Trigonal Fe2Ni3Ge from first principles

Fe2Ni3Ge was derived from Fe2Co3Ge (P-3m1) by replacing Co by Ni.

Method
We optimised the atoms and lattice with plane-wave r2SCAN in VASP, keeping the symmetry. For comparison we relaxed it with PBEsol (GPAW) and the machine-learned potential SevenNet-l3i5.

Computing times, on virtual CPUs of a shared AMD EPYC server
Method | k-points | One run
r2SCAN (VASP) | 9×9×3 | not given
PBEsol (GPAW) | 9×9×3 | 13 min on 8 CPUs
MS2 (GPAW) | 9×9×3 | 31 min on 8 CPUs
MS1 (VASP) | 9×9×3 | not given
SevenNet-l3i5 | n/a | 1.4 s on 1 CPU
PBEsol+DMFT (w2dynamics) | 12×12×4 | not given
One run is the wall time to compute the 12-atom cell from scratch, at fixed geometry with those k-points, plus any analysis of its bands, orbitals and charges, which differs between methods. DMFT's k-points and times are for primitive cells, which can have fewer atoms, and one run covers its bands and all the iterations of its loop.

r2SCAN tends to overstate a metal's moments. Optical values are for the mean permittivity over polarisations, from direct transitions, broadened by 0.1 eV or more, and lack excitons, local fields and phonons. They have a k-mesh of their own (12×12×4), which can leave them a few per cent off. Free electrons have Gaussian fillings of 0.2 eV here, and an assumed damping of 0.1 eV. In tests on known metals, the reflectance of orange or red light was typically 5 points off, but up to 30 in coloured ones such as copper and gold. Bulk Fe2Ni3Ge was computed with parallel spins. At its relaxed geometry under PBEsol, one antiparallel start ends about 105 meV per magnetic atom higher, and no other order was tried. That test may not hold for r2SCAN, which finds much larger moments.

Structure
The crystal is trigonal (P-3m1). Its primitive cell in POSCAR format:
Fe2Ni3Ge
1.0
4.0214 0 0
-2.0107 3.4826 0
0 0 9.9903
Fe Ni Ge
4 6 2
Direct
0 0 0
0 0 0.5
0.3333 0.6667 0.1161
0.6667 0.3333 0.8839
0 0 0.2509
0 0 0.7491
0.3333 0.6667 0.3861
0.6667 0.3333 0.6139
0.3333 0.6667 0.876
0.6667 0.3333 0.124
0.3333 0.6667 0.6428
0.6667 0.3333 0.3572

Stability
At 0 K, SevenNet-l3i5 finds it unstable, with imaginary vibration in a supercell of 48 atoms (down to 34i cm⁻¹).

Properties
Property | r2SCAN | PBEsol | SevenNet-l3i5
Formation energy (eV/atom) | −0.102 | −0.108 | −0.134
Spin moment per atom (μB) | 1.20 | 0.98 | n/a
Volume per atom (Å³) | 11.66 | 11.29 | 11.71
Reflectance at 589 nm (%) | 57.5 | 56.2 | n/a

It has no band gap in r2SCAN, and the states at the Fermi level are mainly Ni d and Fe d. r2SCAN-L in the program VASP has no result, as it failed a test of convergence. Dynamical mean-field theory (PBEsol+DMFT in w2dynamics; U = 6.6 eV and J = 0.82 eV on Fe d; U = 8.5 eV and J = 0.93 eV on Ni d) describes the paramagnet at 600 K. Such results depend on U and J. The paramagnet is a bad metal, in which d electrons of Fe scatter too strongly to form quasiparticles, so it has no mass enhancement. It has unscreened d moments of up to 2.4 μB.